Mg6Zn2GaN (P4/mmm)

This crystal was derived from Mn6Zn2BN (P4/mmm; itself made from Mn3ZnC by substitution) by replacing Mn by Mg, then replacing B by Ga.

Structure relaxed by PBE in a DFT program. Relaxed separately: the machine-learned potential PET-OMat-S and r2SCAN.

Computing times, on virtual CPUs of a shared Intel Xeon (Granite Rapids) server
Method | k-points | One run
PBE | 7×7×4 | 59 s on 1 CPU
r2SCAN | 7×7×4 | 46 s on 1 CPU
PET-OMat-S | n/a | under 1 s on 1 CPU
One run is the wall time to compute the 10-atom cell from scratch, at fixed geometry with those k-points, plus any analysis of its bands, orbitals and charges, which differs between methods.

A machine-learned potential finds that this structure, once disturbed, distorts and gains at least 244 meV per atom. The density of states is a broadened average over interpolated bands, and can be 20% or more from the value at the Fermi level itself. PBE: This metal's shear constants change too much with the k-mesh or smearing to give.

The crystal is tetragonal (P4/mmm). Its primitive cell in extended XYZ format, in Å:
10
Lattice="4.7684 0 0 0 4.7684 0 0 0 9.1593" pbc="T T T"
Ga 2.384 2.384 0
N 2.384 2.384 4.58
Mg 2.384 2.384 6.607
Mg 2.384 0 0
Mg 0 2.384 0
Mg 2.384 2.384 2.553
Mg 2.384 0 4.58
Mg 0 2.384 4.58
Zn 0 0 6.672
Zn 0 0 2.487

At 0 K, PBE finds it unstable, with imaginary vibration at the zone centre (down to 127i cm⁻¹). In PBE it is unstable against its elements.

Property | Method and value
Formation energy (eV/atom) | PBE gives 0.075, PET-OMat-S gives 0.053, r2SCAN gives 0.073
Volume per atom (Å³) | PBE gives 20.83, PET-OMat-S gives 20.76, r2SCAN gives 20.12
Bulk modulus (GPa) | PET-OMat-S gives 41
Density of states at E_F (states/eV per atom) | PBE gives 0.44, r2SCAN gives 0.42
Highest phonon at Γ (cm⁻¹) | PBE gives 631, PET-OMat-S gives 646, r2SCAN gives 658

It has no band gap in PBE. With 10×10×5 k-points in place of 7×7×4, PBE gives a density of states at E_F of 0.40 states/eV per atom.